Tetragonal DyMn4Al8 from first principles

The starting structure is Materials Project mp-1104103.

Method
VASP relaxed the atoms and the lattice in PBE, with PBE PAW potentials (Al, Mn_pv, Dy_3), a 520 eV cutoff, Gaussian smearing of 0.1 eV and 5×3×3 k-points along the computed cell's own vectors. The spins are collinear and spin–orbit coupling is left out, so no moment has an orbital part. An atom's moment is the part within a sphere round it, so the atoms' moments needn't add up to the cell's. In a test, such moments on V to Ni lay typically 0.2 to 0.4 μB from measured ordered moments. In a test, a search of spin orders like the one below ended with antiparallel spins for three in four known antiferromagnets, and with parallel ones for seven in eight ferromagnets.

Computing times, on virtual CPUs of a shared server
Method | k-points | Work | Runs | Total CPU time
PBE (VASP) | 5×3×3 | 1 cell of 26 atoms, relaxed | 11 | 3.4 h
A total includes any relaxation, mostly from another method's geometry, and further runs for band edges, spin states, other properties or references, whose cells and meshes can differ.

The 4f electrons of Dy are frozen in the core, as in Dy³⁺, so no computed moment includes theirs. By Hund's rules the free ion has 10 μB, from spin and orbit together, and a crystal's field can lower that. The PBE formation energy is against the pure elements, each relaxed by the same method, and has no fitted corrections. In a test on known compounds, such values lay typically 0.05 eV per atom from measured enthalpies, and over 0.18 in one case of ten. It doesn't show whether the crystal is stable against other compounds.

Structure
The crystal is tetragonal (I4/mmm). Its 26-atom cell in POSCAR format:
DyMn4Al8
1.0
0 0 5.0284
0 8.8321 0
-8.8321 0 0
Al Mn Dy
16 8 2
Direct
0 0.3398 0
0 0.6602 0
0 0 0.3398
0 0 0.6602
0 0.28 0.5
0.5 0.22 0
0.5 0 0.78
0 0.5 0.72
0.5 0.8398 0.5
0.5 0.1602 0.5
0.5 0.5 0.8398
0.5 0.5 0.1602
0.5 0.78 0
0 0.72 0.5
0 0.5 0.28
0.5 0 0.22
0.75 0.25 0.75
0.25 0.25 0.75
0.25 0.75 0.75
0.25 0.25 0.25
0.25 0.75 0.25
0.75 0.75 0.25
0.75 0.25 0.25
0.75 0.75 0.75
0 0 0
0.5 0.5 0.5

Spin moments in μB, without the 4f electrons of Dy, in the same order of atoms:
PBE: 0.00 0.00 0.00 0.00 0.00 0.00 0.00 0.00 0.00 0.00 0.00 0.00 0.00 0.00 0.00 0.00 1.81 −1.81 1.81 1.81 −1.81 1.81 −1.81 −1.81 0.00 0.00

Results
Net spin moment of the 26-atom cell, without the 4f electrons of Dy: PBE gives 0.00 μB
Formation energy: PBE gives −0.348 eV/atom
Volume: PBE gives 15.09 Å³ per atom

In PBE the state given has antiparallel spins that cancel, and no gap or one of under 0.1 eV. Its spins started with sizes of 4 μB on Mn. The cell was doubled to hold this order. The crystal was first relaxed from a start with parallel spins, and two other patterns of signs were then tried at that geometry. The lower lay 22 meV per atom of Mn below the first state, so it was relaxed in its turn and is the one given. The first had parallel spins, with a net moment of 16.08 μB for this cell. An order that wasn't tried may lie lower. The relaxation kept the symmetry of the atoms and their starting spins. Any distortions of under 0.02 Å were then averaged out.

Experiment
The measured lattice constant a is 8.8545 Å (Moze et al., 1990), while PBE gives 8.832 Å. The measured lattice constant c is 5.0991 Å (Moze et al., 1990), while PBE gives 5.028 Å.